Relaxed structures: La2AsBi

Films of La2AsBi were cut with (10-10) or (11-20) faces. Each has the bulk's composition, and bare surfaces. Indices refer to the conventional cell of the ordered crystal (R-3m). On the cubic axes of the simpler crystal in which As and Bi aren't told apart, (10-10) is of the type {211} and (11-20) is of the type {110}. The in-plane lattice was held at the bulk's, and all atoms relaxed.

The (10-10) surface of La2AsBi (R-3m), 7.7 Å film, relaxed in r2SCAN:
24
Lattice="4.5292 0 0 0 22.4077 0 0 0 19.4291" pbc="T T F"
As 2.265 3.934 5.953
La 0 2.337 6.425
La 2.265 19.106 6.535
La 2.265 10.499 7.546
Bi 2.265 13.959 7.544
Bi 2.265 22.044 7.493
Bi 0 8.331 7.758
As 0 18.15 8.03
La 2.265 5.839 8.16
As 0 3.943 9.027
La 2.265 16.611 9.6
La 2.265 2.028 9.689
La 0 12.911 9.74
La 0 20.735 9.829
As 2.265 10.996 10.402
La 0 9.099 11.269
As 2.265 19.197 11.399
Bi 2.265 6.607 11.671
Bi 0 0.98 11.885
La 0 4.44 11.883
Bi 0 15.302 11.936
La 0 18.24 12.894
La 2.265 12.601 13.004
As 0 11.004 13.476

The (10-10) surface of La2AsBi (R-3m), 7.7 Å film, relaxed in PBEsol:
24
Lattice="4.4526 0 0 0 22.1344 0 0 0 19.4291" pbc="T T F"
As 2.226 3.653 6.281
La 0 1.977 6.411
La 2.226 18.613 6.535
Bi 2.226 21.601 7.34
La 2.226 10.466 7.657
Bi 2.226 13.843 7.701
Bi 0 8.262 7.831
As 0 17.793 8.1
La 2.226 5.811 8.235
As 0 3.867 8.95
La 2.226 1.968 9.463
La 0 20.432 9.671
La 2.226 16.459 9.758
La 0 12.788 9.966
As 2.226 10.889 10.48
La 0 8.945 11.194
As 2.226 19.098 11.329
Bi 2.226 6.494 11.598
Bi 0 0.914 11.728
La 0 4.29 11.772
Bi 0 15.29 12.089
La 0 18.278 12.895
La 2.226 12.779 13.018
As 0 11.104 13.148

The (11-20) surface of La2AsBi (R-3m), 8.9 Å film, relaxed in r2SCAN:
16
Lattice="7.9138 -0.0091 0 -2.5836 7.4072 0 0 0 19.6813" pbc="T T F"
Bi -1.292 3.704 6.251
La 1.52 1.843 6.616
La 3.81 5.555 6.616
As 3.957 -0.005 6.675
La 5.188 1.852 8.59
As 2.665 3.699 8.627
La 0.142 5.546 8.59
Bi 0 0 8.671
Bi -1.292 3.704 11.01
As 3.957 -0.005 11.054
La 1.433 1.842 11.091
La 3.897 5.556 11.091
As 2.665 3.699 13.006
La 5.102 1.851 13.065
La 0.228 5.547 13.065
Bi 0 0 13.431

The (11-20) surface of La2AsBi (R-3m), 8.9 Å film, relaxed in PBEsol:
16
Lattice="7.8132 0.0026 0 -2.5399 7.2819 0 0 0 19.6813" pbc="T T F"
Bi -1.27 3.641 6.326
La 1.517 1.825 6.65
La 3.756 5.46 6.65
As 3.907 0.001 6.715
La 5.118 1.82 8.644
La 0.155 5.464 8.644
Bi 0 0 8.68
As 2.637 3.642 8.675
As 3.907 0.001 11.007
La 1.425 1.823 11.038
Bi -1.27 3.641 11.001
La 3.848 5.461 11.038
La 5.026 1.819 13.032
As 2.637 3.642 12.967
La 0.247 5.466 13.032
Bi 0 0 13.355
